PdAuCu3 (C2/c)

The starting structure is a calculated one from the Alexandria database (agm005730615).

The geometry is from r2SCAN (our DFT code, 500 eV cutoff) under symmetry constraints. Values from PBEsol (our DFT code) and the machine-learned potential PET-MAD-S 1.6 follow a separate relaxation.

Computing times, on virtual CPUs of a shared AMD EPYC server
Method | k-points | One run
r2SCAN (our DFT code) | 8×8×8 | 2.3 min on 2 CPUs
r2SCAN (VASP) | 8×8×8 | not given
PBEsol (our DFT code) | 8×8×8 | 2 min on 1 CPU
r2SCAN+SOC (our DFT code) | 8×8×8 | 2.8 min on 6 CPUs
HSE06 (our DFT code) | 8×8×8 | 86 s on 16 CPUs
PET-MAD-S 1.6 | n/a | under 1 s on 1 CPU
One run is the wall time to compute the 10-atom cell from scratch, at fixed geometry with those k-points, plus any analysis of its bands, orbitals and charges, which differs between methods.

The density of states is a broadened average over interpolated bands, and can be 20% or more from the value at the Fermi level itself. The k-mesh alone can make changes of about 3% in the density of states, so its trend here is hardly resolved.

Property | r2SCAN | PBEsol | PET-MAD-S 1.6
Formation energy (eV/atom) | −0.103 | −0.094 | −0.096
Volume per atom (Å³) | 13.41 | 13.16 | 13.46
Bulk modulus (GPa) | n/a | 178 | 141
Density of states at E_F (states/eV per atom) | 0.29 | 0.31 | n/a
Shear modulus (GPa) | n/a | 52 | 48
Debye temperature from elasticity (K) | n/a | 289 | 279
Highest phonon at Γ (cm⁻¹) | n/a | 236 | 226

It has no band gap in r2SCAN. It has none in HSE06 either. The force field EAM disagrees on the shear modulus, giving 29 GPa.

At 0 K, PBEsol finds no imaginary vibration at the zone centre.

{"space_group": "C2/c (No. 15)", "abc_angstrom": [4.48, 13.731, 4.483], "angles": [90, 103.44, 90], "sites": [["Cu", "4e", 0, 0.4545, 0.25], ["Cu", "4e", 0, 0.2501, 0.25], ["Cu", "4e", 0, 0.0447, 0.25], ["Pd", "4e", 0, 0.1464, 0.75], ["Au", "4e", 0, 0.6474, 0.25]]}